Crystal record: NaAgMnO2 (Cccm)

The starting structure is that of KNaMnO2 (Cccm), with K replaced by Na, and Na replaced by Ag.

Method
VASP relaxed the atoms and the lattice in PBE+U, with PBE PAW potentials (O, Na_pv, Mn_pv, Ag), a 520 eV cutoff, Gaussian smearing of 0.05 eV, U = 3.9 eV on Mn d and 4×4×3 k-points along the computed cell's own vectors. r2SCAN was run once at that geometry, with no U, from the same starting spins. The spins are collinear and spin–orbit coupling is left out, so no moment has an orbital part. An atom's moment is the part within a sphere round it, so the atoms' moments needn't add up to the cell's. In a test, such moments on V to Ni lay typically 0.2 to 0.4 μB from measured ordered moments. In a test, a search of spin orders like the one below ended with antiparallel spins for three in four known antiferromagnets, and with parallel ones for seven in eight ferromagnets.

Computing times, on virtual CPUs of a shared server
Method | k-points | Work | Runs | Total CPU time
PBE+U (VASP) | 4×4×3 | 1 cell of 20 atoms, relaxed | 8 | 1.9 h
r2SCAN (VASP) | 4×4×3 | 1 cell of 20 atoms, fixed geometry | 1 | 36 min
A total includes any relaxation, mostly from another method's geometry, and further runs for band edges, spin states, other properties or references, whose cells and meshes can differ.

A machine-learned potential finds that the relaxed structure, once disturbed, distorts and gains about 76 meV per atom or more. The PBE+U formation energy is against the pure elements, each relaxed by the same method but with no U on Mn. It includes the fitted corrections of Wang et al. (2021) that the Materials Project uses: −0.687 eV for each O and −1.668 eV for each Mn. In a test on known compounds, such values lay typically 0.05 eV per atom from measured enthalpies, and over 0.18 in one case of ten. It doesn't show whether the crystal is stable against other compounds.

Results
Property | Method and value
Net spin moment of the 20-atom cell | PBE+U gives 0.00 μB, r2SCAN gives 0.00 μB
Formation energy | PBE+U gives −1.220 eV/atom
Volume | PBE+U gives 15.35 Å³ per atom

In PBE+U the state given has antiparallel spins that cancel, and a gap at the computed k-points. Its spins started with sizes of 5 μB on Mn. The crystal was first relaxed from a start with parallel spins, and two other patterns of signs were then tried at that geometry. The lower lay 67 meV per atom of Mn below the first state, so it was relaxed in its turn and is the one given. The first had parallel spins, with a net moment of 19.71 μB for this cell. An order that wasn't tried may lie lower. The relaxation kept the symmetry of the atoms and their starting spins. Any distortions of under 0.02 Å were then averaged out.

Structure
The crystal is orthorhombic (Cccm). Its 20-atom cell in fractional coordinates:
a, b, c = 6.529, 6.529, 7.21 Å; α, β, γ = 90°, 90°, 92.63°
O 0.245 0.755 0.25
O 0.245 0.755 0.75
O 0.755 0.245 0.75
O 0.755 0.245 0.25
O 0.64 0.8005 0
O 0.36 0.1995 0
O 0.8005 0.64 0.5
O 0.1995 0.36 0.5
Na 0.5 0 0.5
Na 0 0.5 0
Na 0.5 0.5 0.75
Na 0.5 0.5 0.25
Mn 0.3286 0.8633 0
Mn 0.8633 0.3286 0.5
Mn 0.6714 0.1367 0
Mn 0.1367 0.6714 0.5
Ag 0.8437 0.8437 0.75
Ag 0.1563 0.1563 0.75
Ag 0.8437 0.8437 0.25
Ag 0.1563 0.1563 0.25

Spin moments in μB, in the same order of atoms:
PBE+U: 0.00 0.00 0.00 0.00 −0.04 0.04 −0.04 0.04 0.00 0.00 0.00 0.00 4.43 4.43 −4.43 −4.43 0.00 0.00 0.00 0.00
r2SCAN: 0.00 0.00 0.00 0.00 −0.05 0.05 −0.05 0.05 0.00 0.00 0.00 0.00 4.23 4.23 −4.23 −4.23 0.00 0.00 0.00 0.00